Relaxed structures: In4Ga2P3Sb2As

In In4Ga2P3Sb2As, every Ga atom was replaced by B or Al. Each began in the structure of In4Ga2P3Sb2As, and the atoms and the lattice relaxed within its symmetry.

In4Ga2P3Sb2As (Cm), relaxed in vdW-DF-cx (SIESTA):
{"group": "Cm", "cell": {"a": 14.07, "b": 4.269, "c": 12.151, "beta": 114.85}, "sites": [["As", "2a", 0.4997, 0, 0.3973], ["Ga", "2a", 0.3238, 0, 0.6446], ["Ga", "2a", 0.4974, 0.5, 0.5085], ["In", "2a", 0.0148, 0, 0.0124], ["In", "2a", 0.1681, 0.5, 0.3469], ["In", "2a", 0.1697, 0.5, 0.8027], ["In", "2a", 0.3311, 0, 0.188], ["P", "2a", 0.1655, 0, 0.2253], ["P", "2a", 0.1673, 0, 0.6808], ["P", "2a", 0.3397, 0.5, 0.5468], ["Sb", "2a", 0.3286, 0.5, 0.0408], ["Sb", "2a", 0.4943, 0, 0.8559]]}

In4B2P3Sb2As (Cm), unstable to distortion according to a learned potential, relaxed in vdW-DF-cx (SIESTA):
{"group": "Cm", "cell": {"a": 11.837, "b": 3.398, "c": 13.784, "beta": 109.65}, "sites": [["As", "2a", 0.0032, 0.5, 0.4337], ["B", "2a", 0.0068, 0, 0.5252], ["B", "2a", 0.3213, 0, 0.622], ["In", "2a", 0.047, 0, 0.0173], ["In", "2a", 0.1813, 0.5, 0.7913], ["In", "2a", 0.197, 0.5, 0.38], ["In", "2a", 0.359, 0, 0.2263], ["P", "2a", 0.1369, 0, 0.2312], ["P", "2a", 0.1617, 0, 0.6393], ["P", "2a", 0.3578, 0.5, 0.5597], ["Sb", "2a", 0.2897, 0.5, 0.0235], ["Sb", "2a", 0.4383, 0, 0.8005]]}

In4Al2P3Sb2As (Cm), relaxed in vdW-DF-cx (SIESTA):
{"group": "Cm", "cell": {"a": 14.07, "b": 4.269, "c": 12.084, "beta": 114.73}, "sites": [["Al", "2a", 0.3233, 0, 0.6436], ["Al", "2a", 0.4967, 0.5, 0.5081], ["As", "2a", 0.4993, 0, 0.3988], ["In", "2a", 0.0157, 0, 0.0125], ["In", "2a", 0.1677, 0.5, 0.3479], ["In", "2a", 0.1696, 0.5, 0.8018], ["In", "2a", 0.3312, 0, 0.188], ["P", "2a", 0.1659, 0, 0.2263], ["P", "2a", 0.1668, 0, 0.6783], ["P", "2a", 0.3403, 0.5, 0.5486], ["Sb", "2a", 0.3291, 0.5, 0.0404], ["Sb", "2a", 0.4944, 0, 0.8556]]}

In4Al2P3Sb2As (Cm), held on the lattice of In4Ga2P3Sb2As, relaxed in PBEsol (VASP):
{"group": "Cm", "cell": {"a": 13.917, "b": 4.221, "c": 12.018, "beta": 114.85}, "sites": [["Al", "2a", 0.3231, 0, 0.6434], ["Al", "2a", 0.4967, 0.5, 0.5081], ["As", "2a", 0.4994, 0, 0.3986], ["In", "2a", 0.0162, 0, 0.0134], ["In", "2a", 0.1678, 0.5, 0.3476], ["In", "2a", 0.1696, 0.5, 0.8013], ["In", "2a", 0.331, 0, 0.1882], ["P", "2a", 0.1659, 0, 0.2265], ["P", "2a", 0.1668, 0, 0.6783], ["P", "2a", 0.3401, 0.5, 0.5483], ["Sb", "2a", 0.3288, 0.5, 0.0403], ["Sb", "2a", 0.4946, 0, 0.8561]]}

In4Al2P3Sb2As (Cm), held on the lattice of In4Ga2P3Sb2As, relaxed in vdW-DF-cx (SIESTA):
{"group": "Cm", "cell": {"a": 14.074, "b": 4.27, "c": 12.15, "beta": 114.84}, "sites": [["Al", "2a", 0.0032, 0, 0.4918], ["Al", "2a", 0.1767, 0.5, 0.3563], ["As", "2a", 0.0006, 0.5, 0.6012], ["In", "2a", 0.1686, 0.5, 0.812], ["In", "2a", 0.3304, 0, 0.1979], ["In", "2a", 0.3323, 0, 0.6523], ["In", "2a", 0.4845, 0.5, 0.9876], ["P", "2a", 0.1597, 0, 0.4515], ["P", "2a", 0.3332, 0.5, 0.3214], ["P", "2a", 0.3342, 0.5, 0.774], ["Sb", "2a", 0.0057, 0.5, 0.1443], ["Sb", "2a", 0.171, 0, 0.9595]]}
